Crystal record: Ba3Al2In2 (Immm)

Ba3Al2In2 was derived from Ba3Al2Sn2 (Immm) by replacing Sn by In.

Method
Structure relaxed by r2SCAN in the program VASP. Also run on that structure: MS2 (VASP). Relaxed separately: PBEsol (Quantum ESPRESSO) and the machine-learned potential PET-MAD-S 1.6.

Computing times, on virtual CPUs of a shared AMD EPYC server
Method | k-points | One run
r2SCAN (VASP) | 9×9×9 | not given
PBEsol (Quantum ESPRESSO) | 9×9×9 | 3.8 min on 16 CPUs
MS2 (VASP) | 9×9×9 | not given
PET-MAD-S 1.6 | n/a | under 1 s on 1 CPU
One run is the wall time to compute the 7-atom cell from scratch, at fixed geometry with those k-points, plus any analysis of its bands, orbitals and charges, which differs between methods.

The density of states is a broadened average over interpolated bands, and can be 20% or more from the value at the Fermi level itself.

Structure
The crystal is orthorhombic (Immm). Its primitive cell in extended XYZ format, in Å:
7
Lattice="0 -4.7452 0 -5.2537 0 0 2.6268 2.3726 -10.4597" pbc="T T T"
Al -2.627 0 -1.317
Al 0 -2.373 -9.143
In -2.627 -2.373 -2.742
In 0 0 -7.718
Ba 0 -2.373 0
Ba 0 0 -3.815
Ba -2.627 -2.373 -6.644

Properties
Property | Method and value
Formation energy (eV/atom) | r2SCAN gives −0.415, PBEsol gives −0.294, PET-MAD-S 1.6 gives −0.451
Volume per atom (Å³) | r2SCAN gives 37.25, PBEsol gives 35.63, PET-MAD-S 1.6 gives 36.69
Bulk modulus (GPa) | PET-MAD-S 1.6 gives 27
Density of states at E_F (states/eV per atom) | r2SCAN gives 0.94, PBEsol gives 1.10, MS2 gives 1.05
Shear modulus (GPa) | PET-MAD-S 1.6 gives 16
Debye temperature from elasticity (K) | PET-MAD-S 1.6 gives 185
Highest phonon at Γ (cm⁻¹) | PET-MAD-S 1.6 gives 302

It has no band gap in r2SCAN.

Stability
At 0 K, local-orbital vdW-DF-C09 in the program SIESTA finds no imaginary vibration at the zone centre.